Crystal record: Ta2CrMnCo2 (C2/m)

Ta2CrMnCo2 was derived from Ta2CrMn3 (R-3m) by replacing 66.7% of the Mn by Co in an ordered pattern.

The geometry is from PBEsol (420 eV cutoff) under symmetry constraints. Values from the machine-learned potential SevenNet-0 follow a separate relaxation.

Computing times, on virtual CPUs of a shared AMD EPYC server
Method | k-points | One run
PBEsol | 9×9×9 | 2.5 min on 1 CPU
r2SCAN | 9×9×9 | 3.2 min on 1 CPU
SevenNet-0 | n/a | under 1 s on 1 CPU
PBEsol+DMFT (w2dynamics) | 8×8×8 | not given
One run is the wall time to compute the 6-atom cell from scratch, at fixed geometry with those k-points, plus any analysis of its bands, orbitals and charges, which differs between methods. DMFT's k-points and times are for primitive cells, which can have fewer atoms, and one run covers its bands and all the iterations of its loop.

The formation energy's elemental references include antiferromagnetic fcc Mn. The density of states is a broadened average over interpolated bands, and can be 20% or more from the value at the Fermi level itself. Bulk Ta2CrMnCo2 was computed with parallel spins. At its relaxed geometry under PBEsol, one antiparallel start ends within 15 meV per magnetic atom, so the true order is left open.

The crystal is monoclinic (C2/m). Its primitive cell in fractional coordinates:
a, b, c = 4.729, 4.729, 4.633 Å; α, β, γ = 61.53°, 61.53°, 61.26°
Cr 0 0 0
Mn 0 0 0.5
Co 0.5 0 0
Co 0 0.5 0
Ta 0.3723 0.3723 0.3772
Ta 0.6277 0.6277 0.6228

At 0 K, PBEsol finds no imaginary vibration at the zone centre. Its PBEsol energy of mixing from Ta2CrMn3 and Ta2CrCo3 in the R-3m structure is −5 meV/atom.

Formation energy (eV/atom): PBEsol gives −0.238, SevenNet-0 gives −0.225
Spin moment per atom (μB): PBEsol gives 0.07
Volume per atom (Å³): PBEsol gives 12.60, SevenNet-0 gives 13.10
Bulk modulus (GPa): PBEsol gives 261, SevenNet-0 gives 183
Density of states within 0.4 eV of E_F (states/eV per atom): PBEsol gives 1.22
Shear modulus (GPa): PBEsol gives 121, SevenNet-0 gives 46
Debye temperature from elasticity (K): PBEsol gives 438, SevenNet-0 gives 275

It has no band gap in PBEsol, and the states at the Fermi level are mainly Co d, Ta d and Mn d. The hybrid HSE06 in a DFT program has no result, as its electronic state failed the program's own checks. Dynamical mean-field theory (PBEsol+DMFT in w2dynamics; U = 7.3 eV and J = 0.88 eV on Co d; U = 4.5 eV and J = 0.7 eV on Cr d; U = 6 eV and J = 0.76 eV on Mn d) describes the paramagnet at 600 K. Such results depend on U and J. The paramagnet is a Fermi liquid. It has a mass enhancement of 1.4 and no large unscreened d moment.